Relaxed structures: La2Ag4InGa3

In La2Ag4InGa3, one In atom in 4 was replaced by Si or Sn. All runs used one cell of 40 atoms, in which the atoms and the lattice relaxed.

La2Ag4InGa3 (P-4m2), relaxed in r2SCAN:
{"group": "P-4m2", "cell": {"a": 4.447, "c": 11.095}, "sites": [["Ag", "1a", 0, 0, 0], ["Ag", "1b", 0.5, 0.5, 0], ["Ag", "2g", 0, 0.5, 0.3568], ["Ga", "1d", 0, 0, 0.5], ["Ga", "2g", 0, 0.5, 0.128], ["In", "1c", 0.5, 0.5, 0.5], ["La", "2g", 0, 0.5, 0.7588]]}

La2Ag4InGa3 (P-4m2), relaxed in PBEsol:
{"group": "P-4m2", "cell": {"a": 4.39, "c": 11.034}, "sites": [["Ag", "1a", 0, 0, 0], ["Ag", "1b", 0.5, 0.5, 0], ["Ag", "2g", 0, 0.5, 0.356], ["Ga", "1d", 0, 0, 0.5], ["Ga", "2g", 0, 0.5, 0.1284], ["In", "1c", 0.5, 0.5, 0.5], ["La", "2g", 0, 0.5, 0.7582]]}

Si substituting for In in La2Ag4InGa3 (P-4m2), 1 in 4, relaxed in r2SCAN:
{"group": "I-4m2", "cell": {"a": 8.886, "c": 21.944}, "sites": [["Ag", "2a", 0, 0, 0], ["Ag", "2b", 0, 0, 0.5], ["Ag", "4f", 0, 0.5, 0.0014], ["Ag", "8g", 0.2479, 0.2479, 0.5], ["Ag", "8i", 0, 0.2496, 0.8221], ["Ag", "8i", 0, 0.2633, 0.316], ["Ga", "8h", 0.2465, 0.2535, 0.75], ["Ga", "8i", 0, 0.2487, 0.4331], ["Ga", "8i", 0, 0.2495, 0.9369], ["In", "2d", 0, 0.5, 0.75], ["In", "4e", 0, 0, 0.251], ["La", "8i", 0, 0.2485, 0.6207], ["La", "8i", 0, 0.2529, 0.1231], ["Si", "2c", 0, 0.5, 0.25]]}

Si substituting for In in La2Ag4InGa3 (P-4m2), 1 in 4, relaxed in PBEsol:
{"group": "I-4m2", "cell": {"a": 8.792, "c": 21.734}, "sites": [["Ag", "2a", 0, 0, 0], ["Ag", "2b", 0, 0, 0.5], ["Ag", "4f", 0, 0.5, 0.0015], ["Ag", "8g", 0.2477, 0.2477, 0.5], ["Ag", "8i", 0, 0.2493, 0.8222], ["Ag", "8i", 0, 0.264, 0.3164], ["Ga", "8h", 0.247, 0.253, 0.75], ["Ga", "8i", 0, 0.2485, 0.4331], ["Ga", "8i", 0, 0.2498, 0.9369], ["In", "2d", 0, 0.5, 0.75], ["In", "4e", 0, 0, 0.2515], ["La", "8i", 0, 0.2487, 0.621], ["La", "8i", 0, 0.2522, 0.1233], ["Si", "2c", 0, 0.5, 0.25]]}

Sn substituting for In in La2Ag4InGa3 (P-4m2), 1 in 4, relaxed in r2SCAN:
{"group": "I-4m2", "cell": {"a": 8.891, "c": 22.201}, "sites": [["Ag", "2a", 0, 0, 0], ["Ag", "2b", 0, 0, 0.5], ["Ag", "4f", 0, 0.5, 0.0005], ["Ag", "8g", 0.2495, 0.2495, 0.5], ["Ag", "8i", 0, 0.2488, 0.3212], ["Ag", "8i", 0, 0.2504, 0.8224], ["Ga", "8h", 0.2471, 0.2529, 0.75], ["Ga", "8i", 0, 0.2494, 0.4358], ["Ga", "8i", 0, 0.2494, 0.9365], ["In", "2d", 0, 0.5, 0.75], ["In", "4e", 0, 0, 0.2492], ["La", "8i", 0, 0.2499, 0.6199], ["La", "8i", 0, 0.2511, 0.1207], ["Sn", "2c", 0, 0.5, 0.25]]}

Sn substituting for In in La2Ag4InGa3 (P-4m2), 1 in 4, relaxed in PBEsol:
{"group": "I-4m2", "cell": {"a": 8.775, "c": 22.094}, "sites": [["Ag", "2a", 0, 0, 0], ["Ag", "2b", 0, 0, 0.5], ["Ag", "4f", 0, 0.5, 0.0004], ["Ag", "8g", 0.2495, 0.2495, 0.5], ["Ag", "8i", 0, 0.2491, 0.3217], ["Ag", "8i", 0, 0.2504, 0.8228], ["Ga", "8h", 0.2473, 0.2527, 0.75], ["Ga", "8i", 0, 0.2495, 0.4356], ["Ga", "8i", 0, 0.2495, 0.9363], ["In", "2d", 0, 0.5, 0.75], ["In", "4e", 0, 0, 0.2493], ["La", "8i", 0, 0.2499, 0.6202], ["La", "8i", 0, 0.2508, 0.121], ["Sn", "2c", 0, 0.5, 0.25]]}
